Ca2MgAl3 (R-3m)

The starting structure is a calculated one from the Alexandria database (agm005686537).

How was it computed?
We optimised the atoms and lattice with plane-wave r2SCAN, keeping the symmetry. For comparison we relaxed it with the hybrid HSE06.

Computing times, on virtual CPUs of a shared Intel Xeon server
Method | k-points | One run
r2SCAN | 8×8×8 | 66 s on 1 CPU
r2SCAN+D3(BJ)-ATM | 8×8×8 | 44 s on 1 CPU
HSE06 | 7×7×7 | 58 s on 4 CPUs
One run is the wall time to compute the 6-atom cell from scratch, at fixed geometry with those k-points, plus any analysis of its bands, orbitals and charges, which differs between methods.

The plasma energy is the unscreened one, from the bands' slopes on the Fermi surface, which was sampled on a fine grid of its own, and not on the k-mesh. It is not the plasmon's energy, which is shifted by transitions between bands. Among metals that have been measured, Drude fits to optical data mostly come within 10% of such values for simple and noble metals. They are up to about 40% lower for transition metals and their compounds, and lower still for strongly correlated ones. The mean over directions is a root mean square. The resistivity is only the part that phonons cause in a perfect, ordered crystal, by the Boltzmann equation with harmonic phonons and no thermal expansion. In tests, half of 74 compounds measured 1.1 to 2 times r2SCAN's value, or 1.2 to 2.1 times PBEsol's, in part from their defects. A quarter measured more, carbides often several times as much, and a few about a third less than was computed. The mean over directions is the inverse of the mean conductivity, and is near a polycrystal's value. HSE06 tends to make a metal's bands too wide and its moments too large, so a GGA is often nearer to measurement.

What does the calculation predict?
Formation energy (eV/atom): r2SCAN gives −0.285, HSE06 gives −0.252
Volume per atom (Å³): r2SCAN gives 22.66, HSE06 gives 22.90
Resistivity from phonons at 300 K (mean over directions), in μΩ cm: r2SCAN gives 12.6
Drude plasma energy (mean over directions), in eV: r2SCAN gives 5.80

It has no band gap in r2SCAN. It has none in HSE06 either.

What is known of its stability?
At 0 K, r2SCAN finds no imaginary vibration in a supercell of 48 atoms.

Where are the atoms?
The crystal is trigonal (R-3m). Its primitive cell in fractional coordinates:
a, b, c = 5.752, 5.752, 5.752 Å; α, β, γ = 60.46°, 60.46°, 60.46°
Mg 0 0 0
Al 0 0 0.5
Al 0.5 0 0
Al 0 0.5 0
Ca 0.3776 0.3776 0.3776
Ca 0.6224 0.6224 0.6224